V3W2 (C2/m)

The starting structure is a calculated one from the Alexandria database (agm005530190).

Method
r2SCAN: meta-GGA DFT, gave the structure
HSE06: hybrid DFT, relaxed for itself
PBEsol: plane-wave DFT, relaxed for itself
PET-OMat-S: machine-learned potential, relaxed for itself

Computing times, on virtual CPUs of a shared AMD EPYC server
Method | k-points | One run
r2SCAN | 8×8×6 | 1.9 min on 1 CPU
PBEsol | 8×8×6 | 78 s on 1 CPU
r2SCAN (second run) | 8×8×6 | 1.9 min on 2 CPUs
HSE06 | 8×8×6 | 88 s on 8 CPUs
PET-OMat-S | n/a | under 1 s on 1 CPU
One run is the wall time to compute the 10-atom cell from scratch, at fixed geometry with those k-points, plus any analysis of its bands, orbitals and charges, which differs between methods.

HSE06 tends to make a metal's bands too wide and its moments too large, so a GGA is often nearer to measurement. The density of states is a broadened average over interpolated bands, and can be 20% or more from the value at the Fermi level itself.

Structure
Monoclinic, C2/m (No. 12), with a = 12.603 Å, b = 4.264 Å, c = 5.378 Å, β = 98.7°
V 4i (0.0999, 0, 0.447), 4i (0.9001, 0, 0.050), 4i (0.7013, 0, 0.151)
W 4i (0.2984, 0, 0.346), 4i (0.4998, 0, 0.248)

Properties
Property | r2SCAN | HSE06 | PBEsol | PET-OMat-S
Formation energy (eV/atom) | −0.068 | −0.074 | −0.068 | −0.060
Volume per atom (Å³) | 14.28 | 14.14 | 14.02 | 14.52
Bulk modulus (GPa) | 241 | n/a | 247 | 219
Density of states at E_F (states/eV per atom) | 1.04 | 0.69 | 1.03 | n/a
Shear modulus (GPa) | 60 | n/a | 70 | 54
Debye temperature from elasticity (K) | 308 | n/a | 332 | 292
Highest phonon at Γ (cm⁻¹) | n/a | n/a | 291 | 272

It has no band gap in r2SCAN, and the states at the Fermi level are mainly V d. It has none in HSE06 either.

Stability
At 0 K, PBEsol finds no imaginary vibration at the zone centre.